Relaxed structures from a DFT study of C on Zr's site in HfZrO4 (Cmmm)

They can include metastable forms and reference structures, such as a clean host or a free molecule. Learned potentials proposed many of the starting structures, and made any amorphous part.

A periodic cell (CHf12O48Zr11), relaxed in r2SCAN:
72
Lattice="6.855 -6.8707 0 -6.855 -6.8707 0 0 0 -9.7154" pbc="T T T"
O 1.38 -10.362 -9.713
Hf -3.411 -10.271 -9.662
O -1.321 -10.344 -9.709
Hf 0.106 -6.87 -9.695
O 2.088 -6.919 -9.709
O -1.337 -3.457 -9.685
O -2.128 -6.569 -9.245
O -0.046 -12.432 -8.095
Zr 0.009 -10.331 -8.096
O -3.417 -9.109 -8.096
O 3.415 -9.08 -8.095
O 0.018 -8.204 -8.098
Zr 3.521 -6.891 -8.095
C -2.499 -6.061 -8.1
O 0.129 -5.533 -8.098
O -3.217 -4.969 -8.098
O 3.429 -4.84 -8.094
Zr 0.069 -3.407 -8.096
O -0.012 -1.325 -8.095
O -2.122 -6.571 -6.961
O 1.379 -10.364 -6.479
Hf -3.41 -10.268 -6.528
O -1.32 -10.343 -6.481
Hf -6.831 -6.874 -6.473
Hf 0.103 -6.869 -6.5
O 2.086 -6.919 -6.484
O -1.336 -3.458 -6.505
Hf 3.451 -10.253 -6.4
O 4.741 -6.919 -6.449
O 1.355 -3.444 -6.441
O -4.891 -6.845 -6.25
Zr -0.008 -10.338 -4.858
O -3.35 -8.966 -4.883
O 3.432 -9 -4.85
O -0.101 -8.192 -4.917
Zr -3.526 -6.875 -4.889
O -0.046 -5.577 -4.878
O -3.378 -4.764 -4.861
Zr -0.006 -3.44 -4.857
O -0.095 -12.419 -4.822
Zr 3.407 -6.818 -4.835
O 3.423 -4.764 -4.819
O -0.074 -1.352 -4.839
Hf -3.414 -10.28 -3.236
O -1.335 -10.285 -3.238
O 1.355 -10.308 -3.237
O -4.782 -6.873 -3.232
O -2.111 -6.861 -3.235
Hf -0.103 -6.898 -3.239
O 2.035 -6.914 -3.238
O 4.735 -6.909 -3.239
Hf 6.806 -6.9 -3.236
Hf -3.416 -3.475 -3.238
O -1.347 -3.469 -3.238
O 1.351 -3.415 -3.238
O -0.098 -12.419 -1.653
O 3.423 -4.765 -1.656
Zr -0.009 -10.339 -1.616
O -3.348 -8.966 -1.59
O 3.432 -8.999 -1.628
O -0.101 -8.193 -1.561
Zr -3.514 -6.874 -1.567
Zr 3.408 -6.817 -1.642
O -0.046 -5.576 -1.6
O -3.378 -4.762 -1.615
Zr -0.007 -3.44 -1.617
O -0.076 -1.352 -1.636
O -4.894 -6.846 -0.225
Hf 3.45 -10.251 -0.077
Hf -6.835 -6.874 -0.002
O 4.74 -6.92 -0.026
O 1.355 -3.444 -0.035

A periodic cell (CHf12O48Zr11, charge +2), relaxed in r2SCAN:
72
Lattice="6.855 -6.8707 0 -6.855 -6.8707 0 0 0 -9.7154" pbc="T T T"
Hf -0.049 -6.888 -9.702
Hf -3.407 -3.419 -9.679
O -2.352 -7.1 -9.297
O -0.041 -1.304 -8.155
O 0.024 -12.445 -8.146
Zr 0.038 -10.329 -8.112
O -3.127 -8.907 -8.084
O 3.385 -8.848 -8.121
O 0.042 -8.209 -8.125
C -2.91 -7.517 -8.084
O -4.23 -6.901 -8.066
Zr 3.235 -6.819 -8.095
O -0.046 -5.554 -8.115
O 3.388 -4.684 -8.109
O -3.319 -4.545 -8.105
Zr -0.008 -3.435 -8.114
O -2.232 -7.128 -6.9
O -4.76 -6.99 -6.723
O -1.315 -10.375 -6.481
O 1.358 -10.271 -6.484
Hf 3.449 -10.276 -6.545
Hf -0.051 -6.9 -6.522
Hf 6.749 -6.887 -6.529
O 4.719 -6.823 -6.53
O 1.374 -3.408 -6.51
O -1.312 -3.324 -6.472
Hf -3.396 -10.319 -6.447
O 2.007 -6.833 -6.442
Zr -3.509 -6.85 -4.992
O 0.108 -12.447 -4.904
Zr 0.024 -10.311 -4.878
O -3.417 -8.946 -4.871
O -0.074 -8.179 -4.88
Zr 3.454 -6.883 -4.872
O -0.139 -5.556 -4.932
O -3.396 -4.785 -4.919
O 3.441 -4.733 -4.858
Zr 0.02 -3.424 -4.883
O 0.076 -1.288 -4.878
O 3.434 -8.942 -4.81
O -2.104 -6.867 -3.382
Hf -3.41 -10.286 -3.254
O -1.334 -10.338 -3.251
Hf 0.002 -6.846 -3.282
O 2.042 -6.803 -3.277
Hf -3.405 -3.429 -3.259
O -1.325 -3.403 -3.253
O 1.367 -10.31 -3.248
O -4.683 -6.861 -3.249
Hf -6.822 -6.85 -3.246
O 4.792 -6.825 -3.241
O 1.361 -3.471 -3.248
Zr -3.231 -6.854 -1.779
O 3.428 -8.946 -1.689
Zr 3.361 -6.887 -1.682
O 0.095 -12.442 -1.584
Zr 0.023 -10.304 -1.631
O -3.444 -8.914 -1.606
O -0.156 -8.163 -1.643
O -0.222 -5.571 -1.6
O -3.409 -4.814 -1.583
O 3.436 -4.727 -1.633
Zr 0.014 -3.422 -1.627
O 0.071 -1.287 -1.599
O 1.977 -6.826 -0.069
O -1.323 -10.361 -0.026
Hf -3.396 -10.324 -0.049
O 1.357 -10.26 -0.031
Hf 6.576 -6.87 -0.005
O 4.651 -6.808 -0.01
O 1.373 -3.421 -0.003
O -1.319 -3.342 -0.04

A periodic cell (CHf12O48Zr11, charge +4), relaxed in r2SCAN:
72
Lattice="6.855 -6.8707 0 -6.855 -6.8707 0 0 0 -9.7154" pbc="T T T"
Hf 0.053 -6.868 -9.711
O -1.379 -3.423 -9.702
O -2.189 -7.167 -9.281
O -0.101 -12.413 -8.157
Zr 0.024 -10.309 -8.113
O 3.406 -9.007 -8.111
O -3.271 -8.776 -8.137
O 0.109 -8.2 -8.132
C -2.56 -7.685 -8.135
Zr 3.316 -6.874 -8.103
O 0.011 -5.549 -8.114
O 3.391 -4.722 -8.12
Zr 0.006 -3.425 -8.112
O 0.078 -1.279 -8.149
O -4.291 -6.107 -8.012
O -3.599 -4.834 -7.99
O -2.153 -7.208 -6.979
O -4.762 -6.454 -6.714
O -1.364 -10.297 -6.51
O 1.335 -10.287 -6.463
Hf 0.063 -6.884 -6.52
O 2.078 -6.878 -6.456
O 4.733 -6.884 -6.524
Hf 6.755 -6.831 -6.536
O -1.364 -3.368 -6.505
O 1.364 -3.417 -6.507
Hf 3.406 -10.223 -6.416
Hf 3.431 -3.506 -6.441
Zr -3.523 -6.87 -4.975
O 0.013 -12.432 -4.873
Zr -0.023 -10.296 -4.874
O -3.479 -8.944 -4.916
O -0.055 -8.171 -4.893
Zr 3.472 -6.877 -4.853
O -0.091 -5.55 -4.938
O -3.373 -4.788 -4.889
O 3.437 -4.753 -4.866
Zr -0.01 -3.422 -4.884
O 0.148 -1.272 -4.921
O 3.401 -8.991 -4.799
O -2.098 -6.885 -3.418
O -4.658 -6.863 -3.258
Hf 0.025 -6.852 -3.297
O 2.071 -6.841 -3.27
O -1.364 -3.393 -3.257
Hf 3.402 -3.41 -3.268
O -1.379 -10.296 -3.248
O 1.335 -10.323 -3.243
Hf -6.819 -6.86 -3.243
O 4.801 -6.898 -3.241
Hf -3.448 -3.499 -3.229
O 1.326 -3.478 -3.243
Zr -3.196 -6.906 -1.802
Zr 3.389 -6.903 -1.685
O 3.434 -4.761 -1.66
O 0.063 -12.438 -1.598
Zr -0.027 -10.295 -1.628
O 3.402 -9.018 -1.624
O -3.464 -8.934 -1.611
O -0.139 -8.152 -1.645
O -0.213 -5.578 -1.613
Zr -0.032 -3.428 -1.627
O 0.069 -1.301 -1.595
O -3.415 -4.875 -1.544
O 2.053 -6.853 -0.061
Hf 3.423 -3.52 -0.089
O -1.372 -10.291 -0.006
O 1.34 -10.313 -0.033
Hf 3.396 -10.28 -0.037
O 4.682 -6.891 -0.014
Hf 6.612 -6.86 -0.012
O 1.355 -3.438 -0.022

A periodic cell (CHf12O48Zr11, charge -2), relaxed in r2SCAN:
72
Lattice="6.855 -6.8707 0 -6.855 -6.8707 0 0 0 -9.7154" pbc="T T T"
O 1.375 -10.355 -9.705
Hf -3.426 -10.24 -9.672
O -1.371 -3.486 -9.706
O -0.042 -12.439 -8.1
Zr -0.014 -10.333 -8.099
O -3.425 -9.108 -8.099
O 3.43 -9.083 -8.1
O 0.016 -8.236 -8.099
Zr 3.43 -6.871 -8.1
C -3.441 -6.184 -8.078
O 0.045 -5.569 -8.1
O -3.429 -4.986 -8.07
O 3.428 -4.818 -8.101
Zr 0.016 -3.462 -8.099
O -0.013 -1.366 -8.101
O 1.373 -10.352 -6.494
O -1.332 -10.327 -6.475
Hf -3.427 -10.243 -6.527
Hf -0.026 -6.905 -6.479
O 2.108 -6.95 -6.477
O 4.751 -6.948 -6.476
O -1.371 -3.482 -6.494
O 1.334 -3.455 -6.475
Hf 0.029 -0.034 -6.48
Hf 3.429 -10.163 -6.356
O -4.893 -6.82 -6.276
O -1.958 -6.821 -6.275
Zr -0.004 -10.347 -4.86
O -3.425 -9.011 -4.855
Zr -3.425 -6.904 -4.949
O 3.429 -4.763 -4.85
O -3.425 -4.727 -4.9
Zr 0.007 -3.476 -4.858
O -0.105 -12.433 -4.847
O 3.429 -8.985 -4.796
O 0.062 -8.248 -4.844
Zr 3.429 -6.807 -4.85
O 0.109 -5.561 -4.847
O -0.059 -1.376 -4.844
O 1.353 -10.394 -3.244
Hf -3.426 -10.304 -3.243
O -1.342 -10.293 -3.242
Hf -6.817 -6.902 -3.243
Hf -0.033 -6.901 -3.244
O 2.093 -6.885 -3.243
O 4.766 -6.886 -3.242
O -4.791 -6.841 -3.243
O -2.06 -6.84 -3.241
Hf -3.425 -3.557 -3.245
O -1.35 -3.522 -3.243
O 1.346 -3.423 -3.243
O 3.429 -8.985 -1.688
O -0.106 -12.432 -1.639
Zr -0.002 -10.346 -1.627
O -3.429 -9.011 -1.631
O 0.068 -8.247 -1.644
Zr 3.43 -6.807 -1.635
O 0.111 -5.562 -1.639
O 3.429 -4.762 -1.635
O -3.426 -4.726 -1.585
Zr 0.007 -3.475 -1.628
O -0.058 -1.376 -1.641
Zr -3.426 -6.903 -1.53
O -4.896 -6.817 -0.209
O -1.953 -6.83 -0.215
Hf 3.429 -10.161 -0.134
O -1.33 -10.326 -0.012
O 2.109 -6.952 -0.008
Hf -0.024 -6.905 -0.004
O 4.75 -6.95 -0.009
O 1.333 -3.456 -0.01
Hf 0.029 -0.033 -0.004

A periodic cell (CHf12O48Zr11, charge -1, atomic moments summing to 0.7 μB), relaxed in r2SCAN:
72
Lattice="6.855 -6.8707 0 -6.855 -6.8707 0 0 0 -9.7154" pbc="T T T"
O 1.349 -10.363 -9.711
Hf -3.435 -10.271 -9.67
O 4.771 -6.928 -9.708
O -1.371 -3.521 -9.703
O -0.061 -12.424 -8.105
Zr -0.031 -10.309 -8.101
O -3.426 -9.109 -8.107
O 3.444 -9.095 -8.109
O 0.021 -8.221 -8.107
Zr 3.375 -6.896 -8.132
O 0.064 -5.57 -8.098
O 3.427 -4.837 -8.097
Zr 0.012 -3.469 -8.103
O 0.002 -1.352 -8.096
O -3.662 -4.958 -7.968
C -3.966 -6.187 -7.756
O -4.676 -6.607 -6.779
Hf -3.429 -10.258 -6.537
O -1.34 -10.334 -6.461
O 1.347 -10.302 -6.49
O 2.114 -6.953 -6.478
Hf -0.026 -6.897 -6.488
O 4.776 -6.932 -6.485
Hf 6.752 -6.882 -6.523
O -1.369 -3.49 -6.486
O 1.338 -3.478 -6.489
Hf 3.417 -10.217 -6.384
O -1.963 -6.836 -6.268
O 0.031 -12.451 -4.901
Zr 0.011 -10.32 -4.863
O -3.477 -8.982 -4.878
O -3.459 -4.762 -4.872
Zr 0.026 -3.482 -4.87
O 0.095 -1.339 -4.936
O 3.427 -8.993 -4.825
O 0.07 -8.234 -4.843
Zr -3.271 -6.897 -4.808
Zr 3.405 -6.822 -4.847
O 0.122 -5.563 -4.838
O 3.429 -4.771 -4.845
O -1.35 -10.296 -3.258
Hf -6.771 -6.908 -3.269
O 4.809 -6.923 -3.28
O -1.347 -3.47 -3.265
O 1.351 -10.36 -3.239
O -4.751 -6.87 -3.237
O -2.037 -6.877 -3.233
Hf 0.038 -6.909 -3.228
O 2.124 -6.917 -3.229
Hf -3.431 -3.507 -3.238
O 1.341 -3.423 -3.241
Hf 3.421 -3.432 -3.241
O -0.056 -12.446 -1.663
O 0.104 -5.557 -1.655
O 3.442 -4.784 -1.658
Zr -0.013 -10.336 -1.63
O -3.446 -9.014 -1.618
O 3.441 -9.026 -1.614
O 0.073 -8.243 -1.638
Zr 3.5 -6.841 -1.633
O -3.431 -4.765 -1.629
Zr -0.004 -3.476 -1.629
O -0.007 -1.358 -1.636
Zr -3.454 -6.912 -1.433
O -1.954 -6.834 -0.197
Hf 3.413 -10.29 -0.084
O -1.342 -10.334 -0.021
Hf -6.826 -6.891 -0.016
Hf -0.029 -6.891 -0.011
O 2.122 -6.928 -0.036
O -4.859 -6.768 -0.03
O 1.327 -3.462 -0.015

A periodic cell (CHf12O48Zr11, charge +1, atomic moments summing to 0.9 μB), relaxed in r2SCAN:
72
Lattice="6.855 -6.8707 0 -6.855 -6.8707 0 0 0 -9.7154" pbc="T T T"
Hf 6.612 -6.861 -9.689
Hf -3.41 -3.437 -9.685
O 1.376 -3.429 -9.714
O -2.039 -7.19 -9.434
O -4.072 -6.864 -8.644
C -2.867 -7.451 -8.317
O -3.225 -8.821 -8.22
O 0.022 -12.431 -8.119
Zr 0.061 -10.32 -8.108
O 3.4 -8.901 -8.101
O 0.136 -8.213 -8.106
Zr 3.288 -6.842 -8.057
O 0.011 -5.545 -8.124
O 3.384 -4.675 -8.095
O -3.441 -4.636 -8.121
Zr 0.015 -3.429 -8.107
O -0.006 -1.301 -8.128
O -2.269 -7.063 -7.051
O -1.346 -10.301 -6.532
Hf -0.034 -6.889 -6.548
Hf 6.827 -6.871 -6.48
O 4.706 -6.829 -6.524
Hf -3.434 -3.455 -6.532
O -1.34 -3.383 -6.516
O 1.359 -3.365 -6.473
Hf -3.415 -10.296 -6.441
O 1.336 -10.307 -6.436
O 2.015 -6.832 -6.423
O -4.962 -6.906 -6.145
Zr -3.422 -6.852 -5.083
Zr -0.048 -10.317 -4.87
O -3.341 -8.955 -4.867
O -0.144 -8.168 -4.898
Zr 3.503 -6.89 -4.852
O -0.185 -5.557 -4.937
O -3.33 -4.764 -4.895
O 3.446 -4.718 -4.885
Zr -0.054 -3.404 -4.875
O -0.12 -12.404 -4.827
O 3.435 -8.967 -4.834
O -0.14 -1.32 -4.811
Hf -3.432 -10.27 -3.259
O 1.346 -10.329 -3.279
Hf -0.017 -6.845 -3.291
O 2.048 -6.814 -3.294
Hf -3.426 -3.45 -3.262
O 1.34 -3.445 -3.277
O -1.357 -10.298 -3.204
Hf -6.808 -6.853 -3.237
O -4.721 -6.864 -3.246
O -2.093 -6.871 -3.206
O 4.771 -6.838 -3.189
O -1.347 -3.434 -3.206
O 3.406 -8.97 -1.668
O -0.005 -8.174 -1.659
Zr -3.354 -6.864 -1.738
Zr 3.347 -6.9 -1.67
O 3.418 -4.74 -1.651
O 0.107 -12.437 -1.558
Zr 0.033 -10.297 -1.629
O -3.481 -8.947 -1.602
O -0.086 -5.556 -1.606
O -3.435 -4.799 -1.573
Zr 0.024 -3.424 -1.62
O 0.081 -1.29 -1.565
Hf 3.46 -3.483 -0.062
O -1.32 -10.346 -0.018
O 1.36 -10.259 -0.03
Hf 0.017 -6.892 -0.014
O 2.051 -6.832 -0.029
O 4.686 -6.818 -0.001
O -1.323 -3.374 -0.021

A periodic cell (CHf12O48Zr11, charge +3, atomic moments summing to 0.8 μB), relaxed in r2SCAN:
72
Lattice="6.855 -6.8707 0 -6.855 -6.8707 0 0 0 -9.7154" pbc="T T T"
Hf 0.065 -6.894 -9.703
Hf 6.605 -6.87 -9.705
O 1.371 -3.434 -9.711
O -2.12 -7.241 -9.272
O -4.186 -5.978 -8.795
O -3.628 -4.849 -8.356
O -0.018 -12.432 -8.138
Zr 0.039 -10.327 -8.113
O 3.401 -9.002 -8.097
O -3.252 -8.79 -8.106
O 0.126 -8.215 -8.083
C -2.524 -7.709 -8.119
Zr 3.367 -6.85 -8.064
O 0.015 -5.56 -8.11
O 3.39 -4.706 -8.103
Zr 0.009 -3.433 -8.113
O 0.035 -1.306 -8.144
O -2.159 -7.171 -6.985
O 1.346 -10.365 -6.462
O -1.365 -10.299 -6.53
Hf -6.833 -6.877 -6.493
Hf 0.089 -6.879 -6.496
O 4.736 -6.862 -6.527
O -1.383 -3.451 -6.546
O 1.349 -3.401 -6.474
Hf 3.401 -10.254 -6.436
O 2.087 -6.839 -6.43
Hf 3.422 -3.5 -6.408
O -4.892 -6.865 -6.255
Zr -3.472 -6.885 -5.025
Zr -0.06 -10.329 -4.87
O -3.375 -8.974 -4.875
O 3.424 -8.997 -4.884
O -0.101 -8.179 -4.883
O -0.167 -5.566 -4.914
O -3.326 -4.782 -4.916
Zr -0.059 -3.421 -4.874
O -0.112 -12.422 -4.835
Zr 3.54 -6.868 -4.846
O 3.453 -4.744 -4.839
O -0.107 -1.327 -4.837
O 1.34 -10.342 -3.282
O -4.723 -6.851 -3.267
Hf -0.028 -6.864 -3.263
O 2.049 -6.819 -3.314
Hf -3.436 -3.502 -3.278
O 1.33 -3.455 -3.274
O -1.371 -10.288 -3.211
Hf -3.442 -10.233 -3.243
Hf -6.846 -6.866 -3.242
O -2.117 -6.867 -3.177
O 4.769 -6.857 -3.179
O -1.358 -3.426 -3.214
O 3.382 -8.942 -1.739
Zr -3.409 -6.829 -1.739
Zr 3.311 -6.835 -1.695
O 0.087 -12.441 -1.569
Zr 0.017 -10.303 -1.634
O -3.498 -8.917 -1.573
O -0.027 -8.176 -1.63
O -0.085 -5.567 -1.575
O -3.419 -4.753 -1.594
O 3.413 -4.727 -1.635
Zr 0.012 -3.43 -1.626
O 0.101 -1.299 -1.571
Hf 3.429 -10.117 -0.117
Hf 3.439 -3.485 -0.063
O -1.348 -10.31 -0.007
O 1.358 -10.241 -0.034
O 2.064 -6.879 -0.012
O 4.673 -6.889 -0.026
O -1.365 -3.383 -0.01

A periodic cell (CHf12O48Zr11, charge -2), relaxed in r2SCAN:
72
Lattice="6.855 -6.8707 0 -6.855 -6.8707 0 0 0 -9.7154" pbc="T T T"
Hf -3.389 -10.284 -9.706
Hf 6.668 -6.859 -9.71
Hf -3.39 -3.442 -9.705
O -4.683 -6.874 -9.467
C -3.869 -6.872 -8.577
O 0 -12.409 -8.128
Zr 0.032 -10.286 -8.111
O -3.428 -9.099 -8.131
O 3.452 -8.93 -8.113
O 0.055 -8.185 -8.113
Zr 3.315 -6.861 -8.067
O 0.062 -5.535 -8.116
O 3.446 -4.79 -8.112
O -3.427 -4.619 -8.131
Zr 0.031 -3.434 -8.107
O -0.011 -1.311 -8.127
Hf 0.012 -13.728 -6.482
O -1.318 -10.3 -6.5
O 1.352 -10.303 -6.478
Hf -3.411 -10.245 -6.536
Hf -0.016 -6.858 -6.487
O 4.768 -6.856 -6.529
Hf -3.41 -3.474 -6.533
O -1.317 -3.426 -6.497
O 1.354 -3.413 -6.478
O -4.907 -6.864 -6.354
O 2.117 -6.86 -6.424
O -1.935 -6.855 -6.311
Zr -3.43 -6.859 -5.067
Zr 0 -10.296 -4.869
O -3.392 -8.987 -4.871
O 3.476 -8.963 -4.851
O 0.087 -8.203 -4.852
Zr 3.553 -6.857 -4.87
O 3.473 -4.752 -4.851
O -3.4 -4.732 -4.87
Zr -0.001 -3.422 -4.87
O -0.064 -12.401 -4.836
O 0.094 -5.515 -4.849
O -0.067 -1.317 -4.836
Hf -3.406 -10.296 -3.266
O 1.367 -10.33 -3.268
O -4.746 -6.861 -3.265
O -1.995 -6.857 -3.306
Hf 0.079 -6.86 -3.276
O 2.133 -6.862 -3.291
Hf -3.405 -3.419 -3.265
O 1.368 -3.383 -3.267
O -1.321 -10.273 -3.222
Hf -6.765 -6.86 -3.234
O 4.821 -6.856 -3.195
O -1.322 -3.451 -3.223
Zr -3.228 -6.858 -1.774
O 3.444 -8.96 -1.658
O 0.108 -8.196 -1.66
Zr 3.385 -6.859 -1.655
O 0.118 -5.526 -1.66
O 3.437 -4.755 -1.661
O 0.076 -12.419 -1.578
Zr 0.06 -10.281 -1.632
O -3.447 -8.957 -1.625
O -3.455 -4.759 -1.626
Zr 0.057 -3.441 -1.633
O 0.066 -1.301 -1.577
O -1.954 -6.847 -0.268
O -1.305 -10.308 -0.033
O 1.37 -10.272 -0.008
Hf -0.023 -6.862 -0.015
O 2.089 -6.862 -0.032
O 4.735 -6.851 -0.011
O -1.304 -3.417 -0.033
O 1.368 -3.443 -0.009

A periodic cell (CHf24O96Zr23), relaxed in r2SCAN:
144
Lattice="-13.71 0 0 -6.855 -6.8707 9.7154 -6.855 6.8707 9.7154" pbc="T T T"
Hf -13.674 -0.005 0.01
O -8.969 0.317 0.478
Zr -3.332 0.01 1.62
C -9.346 0.82 1.619
O -8.966 0.316 2.756
Hf -13.673 -0.005 3.229
Hf -6.728 0.018 3.218
O -4.747 -0.001 3.24
O -15.801 0.005 3.254
O -11.726 0.033 3.408
O -10.213 -2.088 4.829
O -6.946 -1.302 4.796
Zr -10.381 0.009 4.776
O -6.889 1.318 4.827
O -17.126 -2.113 4.854
O -13.77 -1.336 4.876
Zr -17.099 0.008 4.883
O -13.78 1.33 4.883
O -17.126 2.12 4.872
O -10.233 2.118 4.864
Zr -13.706 3.42 4.864
Hf -17.131 -3.451 6.444
O -11.626 0.006 6.426
O -15.055 -3.446 6.484
O -12.359 -3.425 6.474
Hf -10.274 -3.419 6.454
O -8.194 -3.423 6.477
O -5.503 -3.426 6.471
O -15.802 -0.009 6.505
Hf -13.723 -0.006 6.466
O -8.944 0.013 6.477
Hf -6.898 -0.006 6.471
O -4.793 -0.016 6.457
O -15.049 3.448 6.478
O -12.358 3.445 6.484
Hf -10.276 3.42 6.51
O -8.2 3.424 6.471
O -5.504 3.445 6.482
Hf -17.129 3.452 6.501
O -13.744 -5.552 8.127
O -6.925 -5.54 8.072
O -17.089 -4.752 8.091
O -10.271 -4.75 8.083
Zr -6.851 -3.45 8.091
Zr -13.702 -3.427 8.091
O -17.137 -2.114 8.083
O -10.278 -2.108 8.091
O -13.706 -1.323 8.098
O -6.859 -1.329 8.089
Zr -10.265 -0.008 8.071
Zr -17.176 0.054 8.098
O -13.709 1.325 8.091
O -6.858 1.312 8.088
O -17.148 2.109 8.078
O -10.289 2.111 8.106
Zr -13.721 3.431 8.104
Zr -6.862 3.436 8.103
O -17.068 4.782 8.127
O -10.27 4.758 8.101
O -6.915 5.535 8.079
O -13.8 5.568 8.158
Hf -17.114 -3.374 9.627
Hf -13.581 -6.852 9.735
O -19.186 -3.491 9.723
O -15.041 -3.438 9.735
O -12.344 -3.42 9.698
Hf -10.262 -3.429 9.708
O -8.185 -3.42 9.717
O -18.493 -0.041 9.723
O -15.8 -0.036 9.707
Hf -13.709 0.012 9.707
O -11.633 0.001 9.704
O -8.946 -0.005 9.714
Hf -6.869 -0.007 9.717
O -19.226 3.428 9.702
O -15.045 3.395 9.716
Hf -10.281 3.439 9.727
O -8.204 3.418 9.723
O -12.363 3.451 9.713
O -11.601 6.87 9.714
Hf -17.138 3.481 9.774
O -20.612 -5.55 11.335
O -13.572 -5.513 11.334
O -16.916 -4.963 11.335
O -10.273 -4.753 11.335
Zr -20.549 -3.45 11.335
Zr -13.653 -3.396 11.335
O -17.147 -2.206 11.335
O -10.286 -2.113 11.335
O -20.564 -1.335 11.335
O -13.692 -1.308 11.335
Zr -17.132 -0.017 11.335
Zr -10.306 -0.003 11.336
O -20.564 1.314 11.335
O -13.708 1.325 11.335
O -17.148 2.047 11.336
O -10.296 2.113 11.335
Zr -20.548 3.437 11.335
Zr -13.72 3.436 11.335
O -17.112 4.65 11.335
O -10.278 4.767 11.335
O -20.595 5.54 11.335
O -13.688 5.561 11.334
O -19.186 -3.493 12.947
O -15.041 -3.438 12.935
O -18.493 -0.041 12.947
O -21.914 3.418 12.947
Hf -10.281 3.439 12.944
Hf -17.138 3.482 12.897
O -21.895 -3.42 12.953
Hf -17.114 -3.376 13.043
O -12.344 -3.421 12.973
Hf -10.262 -3.429 12.963
O -22.656 -0.004 12.957
Hf -20.579 -0.007 12.953
O -15.8 -0.036 12.963
Hf -13.708 0.012 12.963
O -11.633 0.001 12.968
O -19.226 3.428 12.969
O -15.045 3.396 12.954
O -12.363 3.451 12.957
Zr -13.702 -3.427 14.58
O -23.988 -2.108 14.58
O -17.137 -2.114 14.586
O -20.568 -1.33 14.58
O -13.705 -1.323 14.573
Zr -23.976 -0.008 14.602
Zr -17.176 0.054 14.572
O -20.568 1.312 14.582
O -13.708 1.325 14.58
O -17.148 2.109 14.593
O -10.288 2.111 14.564
Zr -20.571 3.437 14.568
Zr -13.721 3.431 14.566
O -22.653 0.013 16.194
Hf -20.607 -0.006 16.198
O -18.502 -0.016 16.214
O -15.801 -0.01 16.165
Hf -13.721 -0.006 16.205
O -11.625 0.007 16.245
Zr -17.098 0.007 17.787
Zr -24.088 0.009 17.898
O -25.436 0.032 19.261
O -15.801 0.004 19.417
